Computed properties of RbIF2 (P63/mmc)

RbIF2 was derived from CsIF2 (P63/mmc) by replacing Cs by Rb.

How was it computed?
Our DFT code relaxed the cell in HSE06, with our DFT code's soft PAW datasets, plane waves to 420 eV, Gaussian smearing of 0.02 eV. That geometry also served for the hybrid DD-r2SCANH+SOC (our DFT code). A copy was also relaxed with r2SCAN (our DFT code).

Computing times, on virtual CPUs of a shared AMD EPYC server
Method | k-points | One run
HSE06 (our DFT code) | 6×6×2 | 47 s on 2 CPUs
r2SCAN (our DFT code) | 6×6×2 | 19 s on 1 CPU
r2SCAN+D3(BJ) (GPAW) | 6×6×2 | not given
DD-r2SCANH+SOC (our DFT code) | 3×3×1 | 2.3 min on 2 CPUs
One run is the wall time to compute the 8-atom cell from scratch, at fixed geometry with those k-points, plus any analysis of its bands, orbitals and charges, which differs between methods. One run of DD-r2SCANH+SOC (our DFT code) leaves out the run for its permittivity.

The formation energy's elemental references include the I2 molecule. DD-r2SCANH is a dielectric-dependent global hybrid on r2SCAN, whose share of exact exchange is 1/ε∞. By the cell's electronic permittivity in r2SCAN, 1/ε∞ is 44.2%.

Where are the atoms?
The crystal is hexagonal (P63/mmc). Its primitive cell in JSON:
{"lattice_angstrom": [[4.652, 0.0, 0.0], [-2.326, 4.0287, 0.0], [0.0, 0.0, 12.759]], "species": ["F", "F", "F", "F", "I", "I", "Rb", "Rb"], "fractional": [[0.3333, 0.6667, 0.0856], [0.6667, 0.3333, 0.9144], [0.6667, 0.3333, 0.5856], [0.3333, 0.6667, 0.4144], [0.3333, 0.6667, 0.25], [0.6667, 0.3333, 0.75], [0.0, 0.0, 0.0], [0.0, 0.0, 0.5]]}

Rb has 6 F at 2.90 Å.

What does the calculation predict?
Property | HSE06 | r2SCAN | DD-r2SCANH+SOC
Band gap (eV) | 3.44 | 2.55 | 5.53
Formation energy (eV/atom) | −1.941 | −2.047 | n/a
Volume per atom (Å³) | 29.89 | 28.80 | n/a
Harmonic-mean electron mass (m_e) | n/a | 0.860 | n/a
Harmonic-mean hole mass (m_e) | n/a | 1.59 | n/a
Highest TO phonon at Γ (cm⁻¹) | 474 | 465 | n/a

In HSE06 the gap is direct. LDA in the program VASP disagrees on the volume per atom, giving 25.95 Å³.

What is known of its stability?
At 0 K, HSE06 finds a vibration that is very soft or unstable.